Relaxed structures: NiB

Superlattices of NiB and NiC were built with (001) interfaces. Each has n planes of B and then n of C, and n was varied. Each stands free: its atoms and lattice relaxed, so the two kinds of layer share one in-plane lattice. The two pure crystals are given unstrained, in the same structure.

NiB (Cmcm), relaxed in r2SCAN (our DFT code):
{"group": "Cmcm", "cell": {"a": 2.92, "b": 7.307, "c": 2.962}, "sites": [["B", "4c", 0, 0.432, 0.75], ["Ni", "4c", 0, 0.1467, 0.75]]}

NiB (Cmcm), relaxed in LDA (VASP):
{"group": "Cmcm", "cell": {"a": 2.867, "b": 7.251, "c": 2.949}, "sites": [["B", "4c", 0, 0.4318, 0.75], ["Ni", "4c", 0, 0.147, 0.75]]}

NiB (Cmcm), relaxed in SCAN (VASP):
{"group": "Cmcm", "cell": {"a": 2.915, "b": 7.287, "c": 2.955}, "sites": [["B", "4c", 0, 0.4328, 0.75], ["Ni", "4c", 0, 0.1474, 0.75]]}

NiB (Cmcm), relaxed in MS-B86bl (VASP):
{"group": "Cmcm", "cell": {"a": 2.91, "b": 7.351, "c": 2.97}, "sites": [["B", "4c", 0, 0.4325, 0.75], ["Ni", "4c", 0, 0.148, 0.75]]}

NiB (Cmcm), relaxed in HSE06 (our DFT code):
{"group": "Cmcm", "cell": {"a": 2.873, "b": 7.344, "c": 2.969}, "sites": [["B", "4c", 0, 0.4326, 0.75], ["Ni", "4c", 0, 0.1468, 0.75]]}

Ni2BC (Amm2), 1 + 1 superlattice, relaxed in PBEsol (our DFT code):
{"group": "Amm2", "cell": {"a": 2.762, "b": 3.243, "c": 7.024}, "sites": [["B", "2b", 0.5, 0, 0.4489], ["C", "2a", 0, 0, 0.5591], ["Ni", "2a", 0, 0, 0.8392], ["Ni", "2b", 0.5, 0, 0.1528]]}

Ni2BC (Amm2), 1 + 1 superlattice, relaxed in LDA (VASP):
{"group": "Amm2", "cell": {"a": 2.749, "b": 3.209, "c": 6.967}, "sites": [["B", "2b", 0.5, 0, 0.4489], ["C", "2a", 0, 0, 0.5586], ["Ni", "2a", 0, 0, 0.8395], ["Ni", "2b", 0.5, 0, 0.1529]]}

Ni2BC (Amm2), 1 + 1 superlattice, relaxed in SCAN (VASP):
{"group": "Amm2", "cell": {"a": 2.745, "b": 3.277, "c": 7.047}, "sites": [["B", "2b", 0.5, 0, 0.4495], ["C", "2a", 0, 0, 0.5585], ["Ni", "2a", 0, 0, 0.8372], ["Ni", "2b", 0.5, 0, 0.1548]]}

Ni2BC (Amm2), 1 + 1 superlattice, relaxed in MS-B86bl (VASP):
{"group": "Amm2", "cell": {"a": 2.747, "b": 3.294, "c": 7.086}, "sites": [["B", "2b", 0.5, 0, 0.4492], ["C", "2a", 0, 0, 0.5591], ["Ni", "2a", 0, 0, 0.8376], ["Ni", "2b", 0.5, 0, 0.1542]]}

Ni2BC (Amm2), 1 + 1 superlattice, relaxed in HSE06 (our DFT code):
{"group": "Amm2", "cell": {"a": 2.756, "b": 3.265, "c": 7.018}, "sites": [["B", "2b", 0.5, 0, 0.451], ["C", "2a", 0, 0, 0.5596], ["Ni", "2a", 0, 0, 0.8361], ["Ni", "2b", 0.5, 0, 0.1533]]}

Ni2BC (C2/m), 2 + 2 superlattice, relaxed in PBEsol (our DFT code):
{"group": "C2/m", "cell": {"a": 7.148, "b": 3.191, "c": 5.618, "beta": 94.56}, "sites": [["B", "4i", 0.0715, 0.5, 0.138], ["C", "4i", 0.0377, 0.5, 0.6217], ["Ni", "4i", 0.1353, 0, 0.8789], ["Ni", "4i", 0.1898, 0, 0.345]]}

Ni2BC (C2/m), 2 + 2 superlattice, relaxed in MS-B86bl (VASP):
{"group": "C2/m", "cell": {"a": 7.169, "b": 3.25, "c": 5.593, "beta": 93.65}, "sites": [["B", "4i", 0.0681, 0.5, 0.1378], ["C", "4i", 0.0402, 0.5, 0.6208], ["Ni", "4i", 0.1392, 0, 0.881], ["Ni", "4i", 0.1883, 0, 0.3484]]}

Ni2BC (Amm2), 3 + 3 superlattice, relaxed in r2SCAN (our DFT code):
{"group": "Amm2", "cell": {"a": 8.433, "b": 3.238, "c": 7.113}, "sites": [["B", "2a", 0, 0, 0.569], ["B", "4c", 0.1817, 0, 0.4432], ["C", "2b", 0.5, 0, 0.4562], ["C", "4c", 0.348, 0, 0.5509], ["Ni", "2a", 0, 0, 0.8575], ["Ni", "2b", 0.5, 0, 0.1885], ["Ni", "4c", 0.1546, 0, 0.1483], ["Ni", "4c", 0.3148, 0, 0.822]]}

Ni2BC (Amm2), 3 + 3 superlattice, relaxed in PBEsol (our DFT code):
{"group": "Amm2", "cell": {"a": 8.424, "b": 3.211, "c": 7.069}, "sites": [["B", "2a", 0, 0, 0.5692], ["B", "4c", 0.1809, 0, 0.4426], ["C", "2b", 0.5, 0, 0.4547], ["C", "4c", 0.3477, 0, 0.551], ["Ni", "2a", 0, 0, 0.8576], ["Ni", "2b", 0.5, 0, 0.1829], ["Ni", "4c", 0.1572, 0, 0.1481], ["Ni", "4c", 0.318, 0, 0.8262]]}

Ni2BC (Amm2), 3 + 3 superlattice, relaxed in MS-B86bl (VASP):
{"group": "Amm2", "cell": {"a": 8.389, "b": 3.259, "c": 7.132}, "sites": [["B", "2a", 0, 0, 0.568], ["B", "4c", 0.1812, 0, 0.4439], ["C", "2b", 0.5, 0, 0.454], ["C", "4c", 0.3476, 0, 0.5514], ["Ni", "2a", 0, 0, 0.8565], ["Ni", "2b", 0.5, 0, 0.1851], ["Ni", "4c", 0.1564, 0, 0.1495], ["Ni", "4c", 0.3181, 0, 0.8233]]}

NiC (Cmcm), unstable to distortion according to a learned potential, relaxed in r2SCAN (our DFT code):
{"group": "Cmcm", "cell": {"a": 3.746, "b": 6.939, "c": 2.508}, "sites": [["C", "4c", 0, 0.4451, 0.25], ["Ni", "4c", 0, 0.1713, 0.25]]}

NiC (Cmcm), unstable to distortion according to a learned potential, relaxed in SCAN (VASP):
{"group": "Cmcm", "cell": {"a": 3.741, "b": 6.905, "c": 2.496}, "sites": [["C", "4c", 0, 0.4447, 0.25], ["Ni", "4c", 0, 0.1689, 0.25]]}

NiC (Cmcm), unstable to distortion according to a learned potential, relaxed in MS-B86bl (VASP):
{"group": "Cmcm", "cell": {"a": 3.758, "b": 6.953, "c": 2.501}, "sites": [["C", "4c", 0, 0.4449, 0.25], ["Ni", "4c", 0, 0.1698, 0.25]]}

NiC (Cmcm), unstable to distortion according to a learned potential, relaxed in HSE06 (our DFT code):
{"group": "Cmcm", "cell": {"a": 3.754, "b": 6.88, "c": 2.513}, "sites": [["C", "4c", 0, 0.4453, 0.25], ["Ni", "4c", 0, 0.1732, 0.25]]}
